Relaxed structures: Y4Si3GeO14

In Y4Si3GeO14, every Y atom was replaced by Sc, In, La or Lu. Each began in the structure of Y4Si3GeO14, and the atoms and the lattice relaxed within its symmetry.

Y4Si3GeO14 (Pm), relaxed in r2SCAN+rVV10:
{"group": "Pm", "cell": {"a": 5.05, "b": 8.086, "c": 7.372, "beta": 109.18}, "sites": [["Ge", "1b", 0.154, 0.5, 0.5828], ["O", "1a", 0.0124, 0, 0.6649], ["O", "1a", 0.0727, 0, 0.3121], ["O", "1a", 0.5752, 0, 0.8189], ["O", "1b", 0.4308, 0.5, 0.1839], ["O", "1b", 0.9049, 0.5, 0.6961], ["O", "1b", 0.9958, 0.5, 0.326], ["O", "2c", 0.2184, 0.1648, 0.9668], ["O", "2c", 0.3294, 0.3145, 0.5936], ["O", "2c", 0.6723, 0.1693, 0.4061], ["O", "2c", 0.7788, 0.3336, 0.0298], ["Si", "1a", 0.2889, 0, 0.8685], ["Si", "1a", 0.8498, 0, 0.4261], ["Si", "1b", 0.7128, 0.5, 0.1279], ["Y", "2c", 0.2309, 0.258, 0.2508], ["Y", "2c", 0.7716, 0.2368, 0.7493]]}

Sc4Si3GeO14 (Pm), relaxed in PBEsol:
{"group": "Pm", "cell": {"a": 4.949, "b": 7.579, "c": 7.066, "beta": 109.8}, "sites": [["Ge", "1a", 0.5692, 0, 0.404], ["O", "1a", 0.1987, 0, 0.2946], ["O", "1a", 0.235, 0, 0.8184], ["O", "1a", 0.6819, 0, 0.6744], ["O", "1b", 0.3342, 0.5, 0.3342], ["O", "1b", 0.7667, 0.5, 0.177], ["O", "1b", 0.7713, 0.5, 0.6971], ["O", "2c", 0.2442, 0.3245, 0.0251], ["O", "2c", 0.2616, 0.3195, 0.6058], ["O", "2c", 0.7476, 0.1968, 0.4007], ["O", "2c", 0.7532, 0.1767, 0.9784], ["Sc", "2c", 0.0167, 0.2654, 0.2455], ["Sc", "2c", 0.9839, 0.2396, 0.7507], ["Si", "1a", 0.5803, 0, 0.8769], ["Si", "1b", 0.4228, 0.5, 0.125], ["Si", "1b", 0.4259, 0.5, 0.5861]]}

Sc4Si3GeO14 (Pm), relaxed in r2SCAN+rVV10:
{"group": "Pm", "cell": {"a": 4.935, "b": 7.583, "c": 7.052, "beta": 109.79}, "sites": [["Ge", "1a", 0.5692, 0, 0.4048], ["O", "1a", 0.1998, 0, 0.2944], ["O", "1a", 0.2348, 0, 0.8191], ["O", "1a", 0.6765, 0, 0.6734], ["O", "1b", 0.3389, 0.5, 0.335], ["O", "1b", 0.7668, 0.5, 0.1765], ["O", "1b", 0.7704, 0.5, 0.6974], ["O", "2c", 0.2461, 0.3255, 0.0257], ["O", "2c", 0.263, 0.3203, 0.6052], ["O", "2c", 0.746, 0.1959, 0.4007], ["O", "2c", 0.7513, 0.1757, 0.9779], ["Sc", "2c", 0.0175, 0.265, 0.2457], ["Sc", "2c", 0.9831, 0.24, 0.7509], ["Si", "1a", 0.5792, 0, 0.8765], ["Si", "1b", 0.424, 0.5, 0.1254], ["Si", "1b", 0.4261, 0.5, 0.5852]]}

In4Si3GeO14 (Pm), relaxed in PBEsol:
{"group": "Pm", "cell": {"a": 4.99, "b": 7.694, "c": 7.316, "beta": 109.79}, "sites": [["Ge", "1a", 0.5746, 0, 0.4084], ["In", "2c", 0.0072, 0.2584, 0.2386], ["In", "2c", 0.99, 0.2462, 0.7552], ["O", "1a", 0.2069, 0, 0.2897], ["O", "1a", 0.2319, 0, 0.8192], ["O", "1a", 0.663, 0, 0.6645], ["O", "1b", 0.3531, 0.5, 0.3445], ["O", "1b", 0.7663, 0.5, 0.1762], ["O", "1b", 0.7674, 0.5, 0.701], ["O", "2c", 0.2536, 0.3243, 0.043], ["O", "2c", 0.2672, 0.3198, 0.6038], ["O", "2c", 0.7414, 0.1769, 0.9591], ["O", "2c", 0.7471, 0.1962, 0.4051], ["Si", "1a", 0.5737, 0, 0.8634], ["Si", "1b", 0.4234, 0.5, 0.5839], ["Si", "1b", 0.4266, 0.5, 0.1393]]}

In4Si3GeO14 (Pm), relaxed in r2SCAN+rVV10:
{"group": "Pm", "cell": {"a": 4.97, "b": 7.686, "c": 7.252, "beta": 109.9}, "sites": [["Ge", "1a", 0.5732, 0, 0.4089], ["In", "2c", 0.0111, 0.2593, 0.2414], ["In", "2c", 0.9872, 0.2454, 0.7539], ["O", "1a", 0.2062, 0, 0.2894], ["O", "1a", 0.2305, 0, 0.8193], ["O", "1a", 0.6576, 0, 0.6652], ["O", "1b", 0.3584, 0.5, 0.3435], ["O", "1b", 0.7674, 0.5, 0.7018], ["O", "1b", 0.7683, 0.5, 0.176], ["O", "2c", 0.2547, 0.3254, 0.0407], ["O", "2c", 0.2663, 0.321, 0.6011], ["O", "2c", 0.7406, 0.1758, 0.9619], ["O", "2c", 0.7464, 0.195, 0.4063], ["Si", "1a", 0.5726, 0, 0.8659], ["Si", "1b", 0.4247, 0.5, 0.5827], ["Si", "1b", 0.4283, 0.5, 0.1367]]}

La4Si3GeO14 (Pm), relaxed in PBEsol:
{"group": "Pm", "cell": {"a": 5.16, "b": 8.624, "c": 7.652, "beta": 106.16}, "sites": [["Ge", "1b", 0.1426, 0.5, 0.5704], ["La", "2c", 0.2445, 0.254, 0.2504], ["La", "2c", 0.7589, 0.2409, 0.7498], ["O", "1a", 0.0087, 0, 0.664], ["O", "1a", 0.0835, 0, 0.3244], ["O", "1a", 0.5519, 0, 0.8087], ["O", "1b", 0, 0.5, 0.3254], ["O", "1b", 0.453, 0.5, 0.1936], ["O", "1b", 0.8953, 0.5, 0.6844], ["O", "2c", 0.2055, 0.1565, 0.9562], ["O", "2c", 0.3176, 0.3251, 0.5883], ["O", "2c", 0.6845, 0.1597, 0.4132], ["O", "2c", 0.7917, 0.3417, 0.0406], ["Si", "1a", 0.2668, 0, 0.8568], ["Si", "1a", 0.8594, 0, 0.4366], ["Si", "1b", 0.7336, 0.5, 0.1387]]}

La4Si3GeO14 (Pm), relaxed in r2SCAN+rVV10:
{"group": "Pm", "cell": {"a": 5.124, "b": 8.693, "c": 7.634, "beta": 105.68}, "sites": [["Ge", "1b", 0.1389, 0.5, 0.5695], ["La", "2c", 0.245, 0.2532, 0.2501], ["La", "2c", 0.7588, 0.2417, 0.7499], ["O", "1a", 0.0134, 0, 0.6627], ["O", "1a", 0.0891, 0, 0.3251], ["O", "1a", 0.5538, 0, 0.8076], ["O", "1b", 0.4511, 0.5, 0.1947], ["O", "1b", 0.8892, 0.5, 0.683], ["O", "1b", 0.9951, 0.5, 0.3269], ["O", "2c", 0.2078, 0.1548, 0.9547], ["O", "2c", 0.3114, 0.3262, 0.5898], ["O", "2c", 0.6901, 0.1582, 0.4123], ["O", "2c", 0.7893, 0.3434, 0.0422], ["Si", "1a", 0.2675, 0, 0.8552], ["Si", "1a", 0.8637, 0, 0.4373], ["Si", "1b", 0.733, 0.5, 0.1402]]}

Lu4Si3GeO14 (Pm), relaxed in PBEsol:
{"group": "Pm", "cell": {"a": 5.04, "b": 7.908, "c": 7.305, "beta": 109.92}, "sites": [["Ge", "1b", 0.1589, 0.5, 0.5876], ["Lu", "2c", 0.2302, 0.2595, 0.2509], ["Lu", "2c", 0.7725, 0.2353, 0.7498], ["O", "1a", 0.0075, 0, 0.6659], ["O", "1a", 0.0705, 0, 0.3084], ["O", "1a", 0.5795, 0, 0.8202], ["O", "1b", 0.0011, 0.5, 0.3251], ["O", "1b", 0.4269, 0.5, 0.1831], ["O", "1b", 0.9065, 0.5, 0.6998], ["O", "2c", 0.2186, 0.169, 0.9699], ["O", "2c", 0.3361, 0.3103, 0.5944], ["O", "2c", 0.6655, 0.1735, 0.4039], ["O", "2c", 0.7782, 0.3295, 0.0267], ["Si", "1a", 0.2927, 0, 0.8717], ["Si", "1a", 0.8449, 0, 0.422], ["Si", "1b", 0.7093, 0.5, 0.1252]]}

Lu4Si3GeO14 (Pm), relaxed in r2SCAN+rVV10:
{"group": "Pm", "cell": {"a": 5.019, "b": 7.907, "c": 7.283, "beta": 109.94}, "sites": [["Ge", "1b", 0.158, 0.5, 0.5872], ["Lu", "2c", 0.229, 0.2591, 0.2508], ["Lu", "2c", 0.7735, 0.2357, 0.7497], ["O", "1a", 0.0114, 0, 0.665], ["O", "1a", 0.0705, 0, 0.308], ["O", "1a", 0.5813, 0, 0.8209], ["O", "1b", 0.4251, 0.5, 0.1823], ["O", "1b", 0.9066, 0.5, 0.6999], ["O", "1b", 0.9968, 0.5, 0.3261], ["O", "2c", 0.2206, 0.1681, 0.9696], ["O", "2c", 0.3343, 0.3108, 0.595], ["O", "2c", 0.6675, 0.1729, 0.4035], ["O", "2c", 0.7761, 0.3304, 0.027], ["Si", "1a", 0.2941, 0, 0.8714], ["Si", "1a", 0.8463, 0, 0.4223], ["Si", "1b", 0.7079, 0.5, 0.1255]]}

La4Si3GeO14 (Pm), held on the lattice of Y4Si3GeO14, relaxed in r2SCAN:
{"group": "Pm", "cell": {"a": 5.075, "b": 8.105, "c": 7.397, "beta": 109.06}, "sites": [["Ge", "1b", 0.1402, 0.5, 0.5819], ["La", "2c", 0.2282, 0.2572, 0.2545], ["La", "2c", 0.779, 0.2378, 0.7462], ["O", "1a", 0.0394, 0, 0.6596], ["O", "1a", 0.0807, 0, 0.3129], ["O", "1a", 0.5892, 0, 0.8309], ["O", "1b", 0.42, 0.5, 0.1735], ["O", "1b", 0.8742, 0.5, 0.6756], ["O", "1b", 0.9756, 0.5, 0.3299], ["O", "2c", 0.2337, 0.1633, 0.9643], ["O", "2c", 0.3045, 0.3132, 0.6066], ["O", "2c", 0.6931, 0.1685, 0.4007], ["O", "2c", 0.7671, 0.3348, 0.0337], ["Si", "1a", 0.2996, 0, 0.8677], ["Si", "1a", 0.8645, 0, 0.427], ["Si", "1b", 0.7053, 0.5, 0.1291]]}

La4Si3GeO14 (Pm), held on the lattice of Y4Si3GeO14, relaxed in PBEsol:
{"group": "Pm", "cell": {"a": 5.068, "b": 8.067, "c": 7.383, "beta": 109.26}, "sites": [["Ge", "1b", 0.1503, 0.5, 0.5858], ["La", "2c", 0.2202, 0.2578, 0.2523], ["La", "2c", 0.7811, 0.237, 0.7442], ["O", "1a", 0.0401, 0, 0.6574], ["O", "1a", 0.069, 0, 0.3043], ["O", "1a", 0.5954, 0, 0.8333], ["O", "1b", 0.4132, 0.5, 0.1745], ["O", "1b", 0.9139, 0.5, 0.7062], ["O", "1b", 0.9688, 0.5, 0.3327], ["O", "2c", 0.2333, 0.165, 0.9639], ["O", "2c", 0.3124, 0.3112, 0.601], ["O", "2c", 0.6859, 0.1704, 0.4003], ["O", "2c", 0.7624, 0.3336, 0.0315], ["Si", "1a", 0.3024, 0, 0.868], ["Si", "1a", 0.8574, 0, 0.4234], ["Si", "1b", 0.6988, 0.5, 0.1279]]}

La4Si3GeO14 (Pm), held on the lattice of Y4Si3GeO14, relaxed in r2SCAN+rVV10:
{"group": "Pm", "cell": {"a": 5.05, "b": 8.086, "c": 7.372, "beta": 109.18}, "sites": [["Ge", "1b", 0.1304, 0.5, 0.5816], ["La", "2c", 0.2326, 0.2582, 0.2582], ["La", "2c", 0.7821, 0.2383, 0.7466], ["O", "1a", 0.0407, 0, 0.6622], ["O", "1a", 0.0926, 0, 0.3179], ["O", "1a", 0.5924, 0, 0.8314], ["O", "1b", 0.416, 0.5, 0.1657], ["O", "1b", 0.835, 0.5, 0.6487], ["O", "1b", 0.9793, 0.5, 0.3276], ["O", "2c", 0.2371, 0.1635, 0.9679], ["O", "2c", 0.2958, 0.3123, 0.6148], ["O", "2c", 0.6989, 0.1692, 0.3992], ["O", "2c", 0.7706, 0.3339, 0.0332], ["Si", "1a", 0.3033, 0, 0.8709], ["Si", "1a", 0.8703, 0, 0.4282], ["Si", "1b", 0.7059, 0.5, 0.1263]]}
